Relaxed structures: Ge2SbBiS5

Sheets with different numbers of (0001) layers were taken from layered Ge2SbBiS5, stacked as in the bulk. Each sheet stands free in vacuum, and its atoms and in-plane lattice relaxed.

A sheet of Ge2SbBiS5 (P3m1), 1 layer, relaxed in rev-vdW-DF2 (Quantum ESPRESSO):
9
Lattice="3.9061 0 0 -1.953 3.3828 0 0 0 25.8526" pbc="T T F"
S 0 2.255 6.488
Sb 0 0 7.922
S 1.953 1.128 9.769
Ge 0 2.255 11.282
S 0 0 12.838
Ge 1.953 1.128 14.385
S 0 2.255 15.901
Bi 0 0 17.852
S 1.953 1.128 19.371

A sheet of Ge2SbBiS5 (P3m1), 2 layers, relaxed in rev-vdW-DF2 (Quantum ESPRESSO):
18
Lattice="3.9108 0 0 -1.9554 3.3869 0 0 0 41.422" pbc="T T F"
S 0 2.258 6.524
Sb 0 0 7.955
S 1.955 1.129 9.799
Ge 0 2.258 11.308
S 0 0 12.862
Ge 1.955 1.129 14.401
S 0 2.258 15.916
Bi 0 0 17.858
S 1.955 1.129 19.381
S 0 2.258 22.05
Sb 0 0 23.485
S 1.955 1.129 25.324
Ge 0 2.258 26.834
S 0 0 28.383
Ge 1.955 1.129 29.928
S 0 2.258 31.44
Bi 0 0 33.388
S 1.955 1.129 34.904
